Relaxed structures from a DFT study of As on O's site in ZnInGaO4 (R3m)

They can include metastable forms and reference structures, such as a clean host or a free molecule. Learned potentials proposed many of the starting structures, and made any amorphous part.

A periodic cell (AsGa9In9O35Zn9, charge +1), relaxed in HSE06:
63
Lattice="-4.966 -8.6013 0 4.966 -8.6013 0 -1.6553 -4.7785 8.5883" pbc="T T T"
Zn -4.944 -8.617 0.006
Zn -3.367 -5.908 0.004
Zn -0.022 -5.722 0.009
Zn -1.543 -2.736 0.003
As 1.238 -12.19 0.426
O -1.795 -12.388 0.544
O -3.286 -9.572 0.55
O -0.1 -9.459 0.543
O 1.66 -6.694 0.529
O -0.048 -15.356 0.594
O 3.34 -9.487 0.594
O -1.675 -6.69 0.576
O -0.013 -3.806 0.576
O 0.272 -11.626 2.235
O 0.041 -17.226 2.545
Ga 0.022 -15.317 2.541
O -1.628 -14.335 2.515
Ga -1.616 -12.439 2.463
Ga -3.283 -9.573 2.535
Ga 0.033 -9.584 2.462
Ga 3.344 -9.563 2.541
O 1.669 -8.625 2.516
Ga 1.66 -6.692 2.464
O -0.002 -5.732 2.459
O 1.706 -14.389 2.593
O -3.271 -11.473 2.562
O 3.382 -11.485 2.592
O -1.631 -8.633 2.561
Ga -1.617 -6.736 2.553
Ga 0.058 -3.832 2.552
Ga 1.864 -12.545 2.843
O -3.35 -15.269 4.383
O -1.533 -12.36 4.395
O 0.006 -9.695 4.395
O -1.626 -18.197 4.475
O 0.048 -15.296 4.474
O -4.941 -12.436 4.502
O -3.306 -9.559 4.494
O -1.63 -6.705 4.501
O 1.694 -12.446 4.644
In -1.643 -14.299 5.369
In 1.631 -8.629 5.369
In -0.005 -17.199 5.528
In -3.275 -11.463 5.501
In -1.641 -8.633 5.501
In 0.022 -5.745 5.532
In 1.677 -14.382 5.629
In 3.363 -11.462 5.63
In 0.02 -11.479 5.677
O -1.767 -16.181 6.368
O -3.264 -13.378 6.547
O 0.025 -7.684 6.547
O -0.02 -13.42 6.605
O -4.924 -10.503 6.624
O -1.652 -10.513 6.612
O 1.681 -10.474 6.605
O -3.295 -7.683 6.622
O -1.611 -4.802 6.632
Zn -2.272 -15.894 8.18
Zn -3.376 -13.293 8.513
Zn -0.112 -7.633 8.512
Zn -3.294 -19.089 8.571
Zn -0.014 -13.407 8.57

A periodic cell (AsGa9In9O35Zn9, net moment 1 μB), relaxed in HSE06:
63
Lattice="-4.966 -8.6013 0 4.966 -8.6013 0 -1.6553 -4.7785 8.5883" pbc="T T T"
Zn -0.025 -5.719 0.032
As 1.654 -12.427 0.342
O 1.658 -6.691 0.545
O -0.055 -15.373 0.602
O -1.726 -12.433 0.569
O -3.301 -9.562 0.561
O -0.026 -9.489 0.569
O 3.353 -9.467 0.602
O -1.688 -6.718 0.576
O 0.009 -3.779 0.575
O -0.004 -5.73 2.421
O -1.644 -14.331 2.524
Ga -1.65 -12.422 2.547
O -3.296 -11.464 2.55
O -0.043 -11.441 2.528
Ga 0.002 -9.559 2.548
O -1.65 -8.613 2.548
O 1.658 -8.61 2.527
Ga -1.653 -6.702 2.545
Ga 1.656 -6.688 2.51
Ga 0.013 -3.816 2.545
O 0.032 -17.219 2.553
Ga 0.001 -15.319 2.567
Ga -3.301 -9.561 2.556
Ga 3.337 -9.54 2.567
O 1.654 -14.416 2.72
Ga 1.673 -12.431 2.668
O 3.383 -11.423 2.716
O -3.329 -15.278 4.447
O -1.639 -18.103 4.518
O -0.039 -15.332 4.518
O -4.918 -12.495 4.476
O -1.621 -12.42 4.5
O 1.622 -12.402 4.534
O -3.304 -9.558 4.505
O 0.014 -9.586 4.5
O -1.567 -6.695 4.476
In -1.658 -14.324 5.507
In 1.669 -14.345 5.452
In -3.283 -11.484 5.502
In 3.326 -11.472 5.455
In -1.626 -8.614 5.504
In 1.646 -8.602 5.506
In 0.007 -17.205 5.627
In 0.019 -5.743 5.574
In -0.003 -11.464 5.653
O -4.96 -10.61 6.505
O -3.222 -7.597 6.507
O -1.738 -16.197 6.559
O -3.294 -13.382 6.612
O 0.016 -13.405 6.605
O -1.667 -10.503 6.637
O 1.687 -10.509 6.607
O 0.014 -7.655 6.612
O -1.656 -4.776 6.58
Zn -2.031 -16.027 8.45
Zn -5.044 -10.857 8.433
Zn -3.055 -7.406 8.436
Zn -1.636 -4.79 8.545
Zn -3.298 -19.12 8.574
Zn -3.327 -13.361 8.57
Zn 0.013 -13.385 8.572
Zn -0.024 -7.639 8.57

A periodic cell (AsGa9In9O35Zn9, charge -1), relaxed in HSE06:
63
Lattice="-4.966 -8.6013 0 4.966 -8.6013 0 -1.6553 -4.7785 8.5883" pbc="T T T"
Zn -0.026 -5.719 0.032
As 1.688 -12.447 0.317
O 1.674 -6.7 0.533
O -0.037 -15.366 0.591
O -1.741 -12.428 0.586
O -3.314 -9.555 0.565
O -0.038 -9.482 0.585
O 3.356 -9.49 0.591
O -1.644 -6.782 0.582
O 0.085 -3.786 0.583
O -0.003 -5.731 2.407
O 0.023 -17.214 2.538
O -1.644 -14.33 2.524
Ga -1.66 -12.414 2.54
Ga -0.011 -9.556 2.541
O 1.657 -8.612 2.524
Ga -1.655 -6.705 2.529
Ga 1.655 -6.689 2.494
Ga 0.015 -3.814 2.529
Ga 0 -15.318 2.557
Ga 1.645 -12.416 2.614
O -3.299 -11.446 2.584
O -0.08 -11.42 2.632
Ga -3.315 -9.553 2.565
Ga 3.335 -9.541 2.557
O -1.668 -8.62 2.583
O 1.65 -14.43 2.735
O 3.392 -11.414 2.735
O -3.344 -15.271 4.427
O -1.641 -18.088 4.515
O -0.052 -15.338 4.515
O -4.919 -12.507 4.46
O -1.647 -12.432 4.508
O 1.616 -12.4 4.505
O 0.011 -9.559 4.508
O -3.331 -9.543 4.519
O -1.56 -6.688 4.46
In 1.662 -14.339 5.42
In 3.318 -11.47 5.419
In -1.67 -14.326 5.504
In -3.297 -11.479 5.491
In -1.638 -8.605 5.493
In 1.641 -8.591 5.505
In -0.011 -11.46 5.625
In 0.01 -5.739 5.565
In -0.011 -17.195 5.689
O -1.777 -16.175 6.539
O -4.981 -10.636 6.487
O -3.21 -7.568 6.489
O -3.311 -13.379 6.603
O 0.01 -13.396 6.595
O -1.672 -10.501 6.628
O 1.677 -10.51 6.595
O 0.002 -7.642 6.603
O -1.667 -4.769 6.563
Zn -4.98 -10.841 8.442
Zn -3.038 -7.472 8.445
Zn -1.9 -16.106 8.503
Zn -1.651 -4.783 8.532
Zn -3.278 -19.105 8.567
Zn -4.953 -16.22 8.555
Zn -3.326 -13.404 8.555
Zn 0.008 -13.412 8.567

A periodic cell (AsGa9In9O35Zn9, charge +5), relaxed in DD-RSH-CAM:
63
Lattice="-4.966 -8.6013 0 4.966 -8.6013 0 -1.6553 -4.7785 8.5883" pbc="T T T"
Zn -1.586 -14.405 0.044
As 0.209 -11.577 0.005
Zn 1.761 -8.608 0.044
Zn 0.062 -5.758 0
Zn -1.535 -8.43 0.239
Zn 1.578 -3.039 0.238
O -1.37 -12.262 0.442
O 0.013 -9.867 0.445
O -3.14 -9.644 0.471
O 0.063 -15.351 0.581
O 3.404 -9.564 0.581
O 1.688 -6.697 0.611
O -1.601 -6.588 0.646
O -0.05 -3.903 0.647
O 1.678 -14.226 2.427
O -3.212 -11.545 2.384
O 3.239 -11.524 2.428
O -1.529 -8.629 2.383
O 0.114 -17.255 2.514
Ga 0.062 -15.306 2.53
O -1.592 -14.298 2.465
O 0.122 -11.527 2.505
Ga -3.201 -9.608 2.527
Ga 3.366 -9.584 2.53
O 1.666 -8.655 2.466
Ga 1.706 -6.706 2.547
Ga -1.63 -6.661 2.58
Ga -0.002 -3.84 2.581
Ga -1.559 -12.432 2.671
Ga 0.065 -9.618 2.67
O 0.045 -5.748 2.703
Ga 1.702 -12.439 2.916
O -3.174 -9.624 4.44
O -1.598 -18.159 4.495
O -3.216 -15.333 4.52
O 0.039 -15.322 4.494
O -1.587 -12.39 4.542
O -4.924 -12.319 4.483
O 0.014 -9.616 4.541
O -1.715 -6.76 4.482
O 1.699 -12.437 4.717
In -0.039 -5.699 5.247
In 0.137 -17.269 5.363
In -1.559 -14.289 5.467
In 1.674 -8.689 5.466
In -3.251 -11.472 5.598
In -1.612 -8.632 5.596
In 1.69 -14.373 5.692
In 0.04 -11.479 5.743
In 3.371 -11.461 5.692
O -3.254 -13.414 6.649
O -1.633 -10.512 6.647
O -4.9 -10.446 6.627
O -3.324 -7.716 6.626
O 0.069 -7.657 6.647
O -1.532 -4.837 6.585
O 0.01 -13.433 6.672
O 1.717 -10.476 6.671
O -1.854 -16.119 6.862
Zn -3.564 -15.132 7.45
Zn -4.935 -10.723 8.537
Zn -3.102 -7.55 8.536
Zn -6.507 -13.434 8.565

A periodic cell (AsGa9In9O35Zn9, charge +4, net moment 1 μB), relaxed in DD-RSH-CAM:
63
Lattice="-4.966 -8.6013 0 4.966 -8.6013 0 -1.6553 -4.7785 8.5883" pbc="T T T"
Zn 0.009 -5.722 0.041
Zn -4.879 -8.595 0.051
Zn -1.635 -14.474 0.205
Zn 1.495 -2.819 0.2
O 0.151 -9.741 0.489
O 0.07 -15.301 0.625
O -3.254 -9.548 0.605
O 3.381 -9.481 0.634
O -1.589 -6.745 0.617
O 1.641 -6.741 0.634
O -0.088 -3.83 0.644
O -1.879 -12.535 0.651
O 0.125 -11.562 2.415
O -1.549 -8.638 2.441
O -1.593 -14.361 2.537
O 1.732 -14.226 2.465
O 3.232 -11.49 2.466
Ga -0.004 -9.667 2.542
Ga 3.41 -9.566 2.535
Ga 1.683 -6.65 2.543
O 0.086 -17.188 2.578
Ga 0.08 -15.275 2.594
Ga -1.639 -12.442 2.567
O -3.309 -11.463 2.556
Ga -3.235 -9.554 2.575
Ga -1.579 -6.698 2.577
O 0.045 -5.72 2.577
Ga -0.011 -3.821 2.617
O 1.647 -8.655 2.653
Ga 1.699 -12.428 2.929
O -1.535 -18.161 4.496
O -3.208 -15.262 4.496
O 0.082 -15.261 4.538
O -4.964 -12.378 4.542
O -1.561 -12.381 4.486
O -0.087 -9.706 4.456
O -3.198 -9.55 4.508
O -1.596 -6.715 4.525
O 1.711 -12.357 4.738
In 1.606 -8.675 4.893
In 0.141 -17.197 5.464
In -1.577 -14.254 5.508
In -3.246 -11.457 5.533
In -1.591 -8.605 5.619
In 0.064 -5.716 5.579
In 1.745 -14.335 5.66
In 0.019 -11.45 5.73
In 3.4 -11.426 5.714
O -3.233 -13.372 6.594
O 0.051 -13.379 6.646
O 0.192 -7.691 6.607
O -3.247 -7.647 6.638
O -1.623 -10.494 6.662
O -4.889 -10.417 6.663
O 1.746 -10.303 6.666
O -1.567 -4.774 6.669
O -1.452 -16.107 6.837
Zn -3.124 -17.054 7.422
As -0.915 -16.104 8.549
Zn -3.292 -13.408 8.563
Zn 0.128 -13.324 8.572
Zn -4.887 -10.804 8.555
Zn -3.177 -7.506 8.582

A periodic cell (AsGa9In9O35Zn9, charge +3), relaxed in DD-RSH-CAM:
63
Lattice="-4.966 -8.6013 0 4.966 -8.6013 0 -1.6553 -4.7785 8.5883" pbc="T T T"
Zn 3.234 -11.361 0.006
Zn -4.879 -8.613 0.056
Zn 0.015 -5.703 0.06
Zn 3.3 -5.931 0.197
Zn 1.4 -2.823 0.154
O 0.16 -9.735 0.485
O 0.071 -15.305 0.615
O -3.241 -9.564 0.598
O 3.388 -9.48 0.644
O -1.581 -6.765 0.609
O 1.615 -6.792 0.637
O -0.193 -3.802 0.635
O -2.16 -12.685 0.723
O 1.758 -14.203 2.418
O 0.089 -11.578 2.402
O 3.225 -11.466 2.522
Ga 0.018 -9.671 2.539
Ga 3.406 -9.552 2.544
O -1.539 -8.64 2.454
Ga 1.681 -6.672 2.544
O 0.054 -5.703 2.544
O 0.098 -17.181 2.573
Ga 0.102 -15.268 2.577
O -1.586 -14.4 2.563
Ga -1.697 -12.468 2.551
O -3.351 -11.435 2.601
Ga -3.232 -9.549 2.577
Ga -1.561 -6.694 2.565
Ga -0.034 -3.802 2.605
O 1.655 -8.659 2.68
Ga 1.683 -12.413 2.911
O -1.516 -18.141 4.503
O -3.221 -15.249 4.487
O 0.163 -15.215 4.489
O -4.961 -12.383 4.545
O -1.567 -12.378 4.472
O -0.049 -9.693 4.467
O -3.185 -9.53 4.517
O -1.557 -6.702 4.513
O 1.719 -12.344 4.725
In 1.64 -8.65 4.992
In 0.163 -17.152 5.477
In -1.545 -14.255 5.483
In -3.239 -11.443 5.529
In -1.567 -8.594 5.618
In 0.091 -5.708 5.588
In 1.774 -14.32 5.658
In 0.031 -11.44 5.726
In 3.415 -11.407 5.702
O -3.212 -13.359 6.589
O 0.079 -13.355 6.634
O 0.257 -7.699 6.631
O -3.188 -7.619 6.622
O -1.35 -16.059 6.656
O -1.604 -10.485 6.666
O -4.867 -10.417 6.664
O 1.77 -10.291 6.683
O -1.545 -4.758 6.669
Zn -3.049 -17.067 7.601
As -1.011 -16.19 8.503
Zn -3.254 -13.437 8.563
Zn 0.108 -13.38 8.568
Zn -4.877 -10.797 8.556

A periodic cell (AsGa9In9O35Zn9, charge +2, net moment 1 μB), relaxed in DD-RSH-CAM:
63
Lattice="-4.966 -8.6013 0 4.966 -8.6013 0 -1.6553 -4.7785 8.5883" pbc="T T T"
Zn -1.68 -14.285 0.048
Zn 4.876 -8.739 0.003
Zn 1.642 -8.602 0.034
Zn 0.001 -5.683 0.013
Zn -3.31 -6.599 0.142
O -0.125 -15.458 0.617
O -1.781 -12.367 0.6
O 0.003 -9.613 0.591
O 3.278 -9.636 0.596
O -3.305 -9.488 0.588
O -1.535 -6.824 0.632
O 1.63 -6.685 0.579
O 0.053 -3.78 0.608
O 1.662 -14.288 2.43
O 0.097 -11.536 2.438
Ga -0.043 -15.267 2.538
O -1.665 -14.292 2.478
Ga -1.653 -12.392 2.53
O 3.214 -11.536 2.483
Ga 3.276 -9.592 2.542
Ga -3.303 -9.539 2.548
O 1.654 -8.597 2.522
Ga 1.642 -6.659 2.517
O -0.001 -5.665 2.542
O -0.021 -17.212 2.627
O -3.319 -11.431 2.6
Ga 0.022 -9.589 2.555
O -1.635 -8.613 2.602
Ga -1.607 -6.68 2.588
Ga -0.01 -3.777 2.56
Ga 1.646 -12.463 2.853
O -3.325 -15.222 4.448
O 0.023 -15.145 4.431
O -1.657 -18.185 4.495
O -1.592 -12.361 4.469
O 0.017 -9.587 4.493
O -3.323 -9.531 4.513
O -1.657 -6.596 4.482
O -4.998 -12.273 4.561
O 1.649 -12.39 4.666
In -0.004 -17.06 5.286
In -1.663 -14.249 5.497
In -3.241 -11.42 5.471
In -1.632 -8.548 5.494
In 1.635 -8.548 5.49
In 0.004 -5.665 5.527
In 1.666 -14.282 5.642
In -0.014 -11.412 5.698
In 3.288 -11.392 5.655
O -1.681 -16.15 6.45
O -3.28 -7.581 6.48
O -3.322 -13.281 6.579
O -0.027 -13.349 6.641
O -1.692 -10.446 6.612
O 1.663 -10.425 6.65
O 0 -7.58 6.564
O -1.611 -4.702 6.646
O -4.996 -10.219 6.838
As -0.107 -17.643 8.288
Zn -1.97 -16.156 8.431
Zn -3.224 -13.467 8.549
Zn -3.154 -7.645 8.483
Zn -0.044 -7.59 8.543

A periodic cell (AsGa9In9O35Zn9, charge +1), relaxed in DD-RSH-CAM:
63
Lattice="-4.966 -8.6013 0 4.966 -8.6013 0 -1.6553 -4.7785 8.5883" pbc="T T T"
Zn -4.946 -8.614 0.013
Zn -0.021 -5.723 0.012
As 1.219 -12.174 0.444
O 1.659 -6.693 0.539
O -0.034 -15.355 0.606
O -1.799 -12.379 0.557
O -3.29 -9.57 0.561
O -0.111 -9.458 0.556
O 3.348 -9.497 0.606
O -1.678 -6.686 0.587
O -0.016 -3.807 0.587
O 0.299 -11.641 2.231
Ga 0.025 -15.314 2.544
O -1.629 -14.337 2.501
Ga -1.631 -12.446 2.463
Ga -3.286 -9.571 2.539
Ga 0.031 -9.568 2.463
Ga 3.343 -9.567 2.545
O 1.67 -8.624 2.502
Ga 1.657 -6.691 2.467
O -0.003 -5.732 2.465
O 0.038 -17.225 2.555
O 1.709 -14.381 2.599
O -3.28 -11.471 2.559
O 3.377 -11.492 2.598
O -1.638 -8.626 2.558
Ga -1.62 -6.729 2.557
Ga 0.052 -3.833 2.557
Ga 1.87 -12.548 2.864
O -3.347 -15.27 4.38
O -1.528 -12.366 4.389
O 0.013 -9.696 4.389
O -1.633 -18.199 4.473
O 0.046 -15.291 4.473
O -4.938 -12.441 4.504
O -3.299 -9.564 4.494
O -1.626 -6.706 4.503
O 1.694 -12.446 4.655
In -1.643 -14.299 5.368
In 1.63 -8.63 5.367
In -0.001 -17.201 5.51
In -3.276 -11.467 5.495
In -1.639 -8.631 5.495
In 0.021 -5.746 5.526
In 1.679 -14.384 5.629
In 3.364 -11.465 5.63
In 0.019 -11.479 5.674
O -1.768 -16.181 6.346
O -3.262 -13.382 6.538
O 0.027 -7.686 6.538
O -0.02 -13.419 6.597
O -4.925 -10.508 6.602
O -1.651 -10.515 6.596
O 1.68 -10.475 6.598
O -3.293 -7.681 6.602
O -1.611 -4.803 6.625
Zn -2.267 -15.896 8.163
Zn -3.376 -13.29 8.525
Zn -0.113 -7.636 8.524
Zn -3.29 -19.087 8.578
Zn -0.014 -13.413 8.577
Zn -5.017 -10.672 8.583
Zn -3.201 -7.524 8.584

A periodic cell (AsGa9In9O35Zn9, net moment 1 μB), relaxed in DD-RSH-CAM:
63
Lattice="-4.966 -8.6013 0 4.966 -8.6013 0 -1.6553 -4.7785 8.5883" pbc="T T T"
Zn -0.025 -5.719 0.038
As 1.668 -12.435 0.361
O -0.05 -15.374 0.611
O -1.722 -12.426 0.579
O -3.301 -9.562 0.571
O -0.03 -9.495 0.579
O 3.357 -9.471 0.611
O -1.687 -6.723 0.586
O 1.659 -6.691 0.558
O 0.013 -3.777 0.585
O -0.005 -5.729 2.426
O -1.644 -14.329 2.523
O -3.297 -11.464 2.549
O -0.042 -11.442 2.537
O -1.651 -8.613 2.548
O 1.657 -8.611 2.525
Ga -1.654 -6.702 2.549
Ga 1.655 -6.688 2.514
Ga 0.013 -3.815 2.549
O 0.031 -17.218 2.558
Ga 0.001 -15.318 2.57
Ga -1.65 -12.42 2.55
Ga -3.301 -9.561 2.561
Ga 0 -9.56 2.551
Ga 3.336 -9.541 2.57
O 1.654 -14.414 2.717
Ga 1.672 -12.43 2.691
O 3.381 -11.425 2.713
O -3.33 -15.278 4.445
O -1.644 -18.107 4.517
O -0.038 -15.325 4.517
O -4.922 -12.492 4.475
O -1.626 -12.422 4.5
O 1.628 -12.406 4.542
O -3.301 -9.56 4.503
O 0.013 -9.581 4.5
O -1.572 -6.693 4.475
In -1.659 -14.324 5.501
In 1.667 -14.345 5.455
In -3.284 -11.485 5.495
In 3.326 -11.471 5.458
In -1.626 -8.613 5.497
In 1.645 -8.601 5.5
In 0.005 -17.204 5.609
In -0.004 -11.463 5.644
In 0.018 -5.743 5.56
O -1.742 -16.195 6.541
O -4.959 -10.611 6.488
O -3.222 -7.598 6.49
O -3.298 -13.384 6.603
O 0.011 -13.4 6.599
O -1.665 -10.505 6.625
O 1.681 -10.507 6.6
O 0.013 -7.65 6.603
O -1.65 -4.779 6.577
Zn -2.038 -16.023 8.434
Zn -5.04 -10.878 8.418
Zn -3.034 -7.397 8.421
Zn -3.297 -19.117 8.582
Zn -3.323 -13.362 8.576
Zn 0.011 -13.387 8.58
Zn -0.021 -7.642 8.575
Zn -1.639 -4.788 8.557

A periodic cell (AsGa9In9O35Zn9, charge -1), relaxed in DD-RSH-CAM:
63
Lattice="-4.966 -8.6013 0 4.966 -8.6013 0 -1.6553 -4.7785 8.5883" pbc="T T T"
Zn -0.028 -5.718 0.04
As 1.687 -12.446 0.33
O 1.673 -6.7 0.547
O -0.032 -15.37 0.6
O -1.742 -12.423 0.595
O -3.311 -9.556 0.573
O -0.044 -9.484 0.595
O 3.362 -9.491 0.6
O -1.647 -6.785 0.593
O 0.086 -3.781 0.594
O -0.004 -5.731 2.413
O 0.023 -17.215 2.545
O -1.644 -14.33 2.523
Ga -1.661 -12.412 2.544
Ga -0.012 -9.556 2.544
O 1.657 -8.612 2.523
Ga -1.655 -6.706 2.534
Ga 1.655 -6.689 2.498
Ga 0.015 -3.813 2.534
Ga 0.002 -15.318 2.56
Ga 1.644 -12.415 2.636
O -3.299 -11.446 2.583
O -0.081 -11.42 2.634
Ga -3.313 -9.554 2.568
Ga 3.335 -9.543 2.56
O -1.668 -8.62 2.582
O 1.65 -14.43 2.732
O 3.392 -11.414 2.732
O -3.344 -15.272 4.425
O -1.647 -18.094 4.513
O -0.05 -15.33 4.514
O -4.922 -12.504 4.459
O -1.651 -12.433 4.508
O 1.622 -12.404 4.512
O 0.011 -9.555 4.508
O -3.324 -9.548 4.516
O -1.564 -6.687 4.46
In 1.662 -14.34 5.425
In 3.319 -11.47 5.424
In -1.67 -14.326 5.5
In -3.298 -11.481 5.486
In -1.638 -8.604 5.488
In 1.641 -8.591 5.5
In -0.012 -11.46 5.617
In 0.01 -5.739 5.551
In -0.011 -17.195 5.667
O -1.777 -16.175 6.519
O -4.978 -10.635 6.469
O -3.21 -7.571 6.471
O -3.315 -13.383 6.594
O 0.006 -13.392 6.588
O -1.668 -10.503 6.618
O 1.67 -10.509 6.588
O 0.002 -7.637 6.595
O -1.66 -4.773 6.559
Zn -4.979 -10.852 8.43
Zn -3.027 -7.467 8.434
Zn -1.911 -16.099 8.49
Zn -1.65 -4.782 8.542
Zn -3.277 -19.104 8.575
Zn -4.955 -16.225 8.56
Zn -3.323 -13.401 8.56
Zn 0.008 -13.413 8.576

A periodic cell (AsGa9In9O35Zn9, charge +4, atomic moments summing to 0.7 μB), relaxed in r2SCAN:
63
Lattice="-4.966 -8.6013 0 4.966 -8.6013 0 -1.6553 -4.7785 8.5883" pbc="T T T"
Zn 1.765 -8.551 0.001
Zn 0.006 -5.719 0.049
Zn -1.569 -2.741 0.008
Zn -4.874 -8.602 0.053
Zn -1.639 -14.483 0.185
Zn 1.465 -2.814 0.176
O 0.149 -9.76 0.486
O 0.069 -15.297 0.6
O -1.901 -12.537 0.647
O -3.244 -9.552 0.59
O 3.379 -9.477 0.62
O -1.577 -6.752 0.607
O 1.631 -6.737 0.617
O -0.108 -3.833 0.628
O 1.741 -14.225 2.425
O 0.125 -11.584 2.384
O 3.22 -11.487 2.441
O -1.543 -8.634 2.419
O -1.591 -14.361 2.529
Ga 0.002 -9.672 2.521
Ga 3.405 -9.561 2.53
Ga 1.682 -6.649 2.54
O 0.088 -17.182 2.578
Ga 0.088 -15.267 2.573
Ga -1.644 -12.437 2.565
O -3.32 -11.464 2.551
Ga -3.229 -9.554 2.569
O 1.65 -8.649 2.643
Ga -1.578 -6.7 2.574
O 0.044 -5.712 2.579
Ga -0.021 -3.813 2.616
Ga 1.699 -12.438 2.928
O -0.094 -9.721 4.448
O -1.531 -18.179 4.491
O -3.209 -15.251 4.496
O 0.1 -15.24 4.517
O -4.972 -12.366 4.547
O -1.554 -12.368 4.481
O -3.187 -9.545 4.498
O -1.602 -6.713 4.524
O 1.714 -12.355 4.747
In 1.606 -8.676 4.918
In 0.136 -17.185 5.452
In -1.572 -14.253 5.512
In -3.243 -11.45 5.548
In -1.589 -8.606 5.637
In 0.068 -5.709 5.59
In 1.746 -14.334 5.681
In 3.403 -11.42 5.749
In 0.023 -11.45 5.763
O -3.223 -13.369 6.617
O 0.189 -7.686 6.621
O 0.048 -13.39 6.673
O -1.626 -10.49 6.691
O -4.877 -10.391 6.69
O 1.74 -10.302 6.689
O -3.253 -7.651 6.664
O -1.561 -4.776 6.694
O -1.437 -16.121 6.796
Zn -3.099 -17.025 7.436
As -0.899 -16.174 8.568
Zn -3.271 -13.418 8.566
Zn -4.873 -10.795 8.56

A periodic cell (AsGa9In9O35Zn9, charge +2, atomic moments summing to 0.7 μB), relaxed in r2SCAN:
63
Lattice="-4.966 -8.6013 0 4.966 -8.6013 0 -1.6553 -4.7785 8.5883" pbc="T T T"
Zn -1.69 -14.279 0.049
Zn 1.646 -8.602 0.038
Zn 0.004 -5.665 0.015
Zn -0.082 -0.167 0.001
Zn -3.31 -6.603 0.121
O -0.14 -15.463 0.582
O -1.784 -12.365 0.585
O 0.01 -9.616 0.578
O 3.271 -9.647 0.582
O -3.298 -9.498 0.582
O -1.524 -6.822 0.598
O 1.627 -6.684 0.56
O 0.056 -3.769 0.599
O 1.664 -14.296 2.385
O 0.106 -11.545 2.408
Ga -0.046 -15.271 2.525
O -1.666 -14.288 2.468
Ga -1.65 -12.383 2.527
O 3.213 -11.541 2.472
Ga 0.027 -9.599 2.548
Ga 3.276 -9.598 2.536
Ga -3.298 -9.538 2.542
O 1.655 -8.593 2.52
Ga 1.643 -6.656 2.507
O -0.002 -5.66 2.534
O -0.024 -17.211 2.626
O -3.317 -11.432 2.603
O -1.626 -8.612 2.593
Ga -1.604 -6.684 2.571
Ga -0.009 -3.767 2.56
Ga 1.65 -12.473 2.856
O -3.321 -15.223 4.441
O 0.036 -15.13 4.425
O -1.661 -18.193 4.492
O -1.584 -12.341 4.47
O 0.016 -9.599 4.489
O -3.315 -9.523 4.501
O -1.673 -6.591 4.473
O -5.005 -12.265 4.557
O 1.648 -12.384 4.68
In -0.004 -17.064 5.311
In -1.66 -14.24 5.497
In -3.252 -11.402 5.503
In -1.634 -8.546 5.498
In 1.635 -8.548 5.493
In 0.002 -5.663 5.521
In 1.661 -14.283 5.668
In -0.017 -11.408 5.725
In 3.296 -11.382 5.695
O -1.674 -16.149 6.469
O -3.289 -7.592 6.514
O -3.325 -13.283 6.59
O -1.697 -10.425 6.644
O 0 -7.573 6.573
O -0.036 -13.352 6.67
O 1.66 -10.404 6.681
O -1.603 -4.711 6.664
O -4.975 -10.223 6.816
As -0.122 -17.654 8.356
Zn -1.952 -16.168 8.429
Zn -3.23 -13.486 8.535
Zn -3.193 -7.675 8.5
Zn -0.046 -7.579 8.529
